Crystal record: AgNiFeF6 (P42nm)

The starting structure is that of LiMnVF6 (P42nm), with V replaced by Ni, Mn replaced by Fe, and Li replaced by Ag.

Method
VASP relaxed the atoms and the lattice in PBE+U, with PBE PAW potentials (F, Fe_pv, Ni_pv, Ag), a 520 eV cutoff, Gaussian smearing of 0.05 eV, U = 5.3 eV on Fe d, U = 6.2 eV on Ni d and 5×5×3 k-points along the computed cell's own vectors. r2SCAN was run once at that geometry, with no U, from the same starting spins. The spins are collinear and spin–orbit coupling is left out, so no moment has an orbital part. An atom's moment is the part within a sphere round it, so the atoms' moments needn't add up to the cell's. In a test, such moments on V to Ni lay typically 0.2 to 0.4 μB from measured ordered moments. In a test, a search of spin orders like the one below ended with antiparallel spins for three in four known antiferromagnets, and with parallel ones for seven in eight ferromagnets.

Computing times, on virtual CPUs of a shared Intel Xeon server
Method | k-points | Work | Runs | Total CPU time
PBE+U (VASP) | 5×5×3 | 1 cell of 18 atoms, relaxed | 12 | 3.4 h
r2SCAN (VASP) | 5×5×3 | 1 cell of 18 atoms, fixed geometry | 1 | 1.8 h
A total includes any relaxation, mostly from another method's geometry, and further runs for band edges, spin states, other properties or references, whose cells and meshes can differ.

The PBE+U formation energy is against the pure elements, each relaxed by the same method but with no U on Fe or Ni. It includes the fitted corrections of Wang et al. (2021) that the Materials Project uses: −0.462 eV for each F, −2.256 eV for each Fe and −2.541 eV for each Ni. In a test on known compounds, such values lay typically 0.05 eV per atom from measured enthalpies, and over 0.18 in one case of ten. It doesn't show whether the crystal is stable against other compounds.

Structure
The crystal is tetragonal (P42nm). Its 18-atom cell in fractional coordinates:
a, b, c = 5.011, 5.011, 9.627 Å; α, β, γ = 90°, 90°, 90°
F 0.2247 0.7753 0.5259
F 0.7753 0.2247 0.5259
F 0.7247 0.7247 0.0259
F 0.2753 0.2753 0.0259
F 0.1696 0.8304 0.8378
F 0.8304 0.1696 0.8378
F 0.6696 0.6696 0.3378
F 0.3304 0.3304 0.3378
F 0.7847 0.2153 0.1342
F 0.2153 0.7847 0.1342
F 0.2847 0.2847 0.6342
F 0.7153 0.7153 0.6342
Fe 0.5 0.5 0.5031
Fe 0 0 0.0031
Ni 0.5 0.5 0.163
Ni 0 0 0.663
Ag 0.5 0.5 0.8343
Ag 0 0 0.3343

Spin moments in μB, in the same order of atoms:
PBE+U: 0.06 0.06 0.06 0.06 0.05 0.05 0.05 0.05 0.06 0.06 0.06 0.06 4.40 4.40 −1.83 −1.83 0.03 0.03
r2SCAN: 0.07 0.07 0.07 0.07 0.06 0.06 0.06 0.06 0.06 0.06 0.06 0.06 4.23 4.23 −1.73 −1.73 0.05 0.05

Results
Property | Method and value
Net spin moment of the 18-atom cell | PBE+U gives 6.00 μB, r2SCAN gives 6.00 μB
Formation energy | PBE+U gives −2.204 eV/atom
Volume | PBE+U gives 13.43 Å³ per atom

In PBE+U the state given has antiparallel spins that don't cancel, and a gap at the computed k-points. Its spins started with sizes of 5 μB on Fe and 3 μB on Ni. The crystal was first relaxed from a start with parallel spins, and two other patterns of signs were then tried at that geometry. The lower lay 41 meV per atom of Fe or Ni below the first state, so it was relaxed in its turn and is the one given. The first had parallel spins, with a net moment of 14.00 μB for this cell. An order that wasn't tried may lie lower. The relaxation kept the symmetry of the atoms and their starting spins. Any distortions of under 0.02 Å were then averaged out.